Relaxed structures: MgS

One point defect at a time was put into MgS: Mg vacancy; S interstitial. The perfect cell has 32 atoms. Its lattice was held, and the atoms relaxed.

MgS (Fm-3m), relaxed in SCAN (VASP):
{"group": "Fm-3m", "cell": {"a": 5.185}, "sites": [["Mg", "4a", 0, 0, 0], ["S", "4b", 0, 0, 0.5]]}

A neutral Mg vacancy in MgS (Fm-3m), 32-atom cell, relaxed in r2SCAN (our DFT code):
{"group": "Im-3m", "cell": {"a": 10.406}, "sites": [["Mg", "6b", 0, 0, 0.5], ["Mg", "24h", 0, 0.2463, 0.2463], ["S", "8c", 0.25, 0.25, 0.25], ["S", "12d", 0, 0.25, 0.5], ["S", "12e", 0, 0, 0.2566]]}

A neutral Mg vacancy in MgS (Fm-3m), 32-atom cell, relaxed in PBE (our DFT code):
{"group": "Im-3m", "cell": {"a": 10.46}, "sites": [["Mg", "6b", 0, 0, 0.5], ["Mg", "24h", 0, 0.2464, 0.2464], ["S", "8c", 0.25, 0.25, 0.25], ["S", "12d", 0, 0.25, 0.5], ["S", "12e", 0, 0, 0.257]]}

A neutral Mg vacancy in MgS (Fm-3m), 32-atom cell, relaxed in SCAN (VASP):
{"group": "Im-3m", "cell": {"a": 10.37}, "sites": [["Mg", "6b", 0, 0, 0.5], ["Mg", "24h", 0, 0.2462, 0.2462], ["S", "8c", 0.25, 0.25, 0.25], ["S", "12d", 0, 0.25, 0.5], ["S", "12e", 0, 0, 0.2564]]}

A neutral S interstitial in MgS (Fm-3m), 32-atom cell, relaxed in r2SCAN (our DFT code):
{"group": "R-3m", "cell": {"a": 14.717, "c": 9.012}, "sites": [["Mg", "3b", 0, 0, 0.5], ["Mg", "9d", 0, 0.5, 0.5], ["Mg", "18g", 0, 0.2512, 0.5], ["Mg", "18h", 0.0901, 0.1802, 0.1786], ["S", "6c", 0, 0, 0.1104], ["S", "9e", 0, 0.5, 0], ["S", "18f", 0, 0.2478, 0], ["S", "18h", 0.0873, 0.1745, 0.6547]]}

A neutral S interstitial in MgS (Fm-3m), 32-atom cell, relaxed in PBE (our DFT code):
{"group": "R-3m", "cell": {"a": 14.792, "c": 9.058}, "sites": [["Mg", "3b", 0, 0, 0.5], ["Mg", "9d", 0, 0.5, 0.5], ["Mg", "18g", 0, 0.2509, 0.5], ["Mg", "18h", 0.0903, 0.1806, 0.1779], ["S", "6c", 0, 0, 0.111], ["S", "9e", 0, 0.5, 0], ["S", "18f", 0, 0.248, 0], ["S", "18h", 0.0872, 0.1744, 0.655]]}

A neutral S interstitial in MgS (Fm-3m), 32-atom cell, relaxed in SCAN (VASP):
{"group": "R-3m", "cell": {"a": 14.665, "c": 8.98}, "sites": [["Mg", "3b", 0, 0, 0.5], ["Mg", "9d", 0, 0.5, 0.5], ["Mg", "18g", 0, 0.2512, 0.5], ["Mg", "18h", 0.0901, 0.1802, 0.1786], ["S", "6c", 0, 0, 0.1103], ["S", "9e", 0, 0.5, 0], ["S", "18f", 0, 0.2479, 0], ["S", "18h", 0.0873, 0.1746, 0.6544]]}
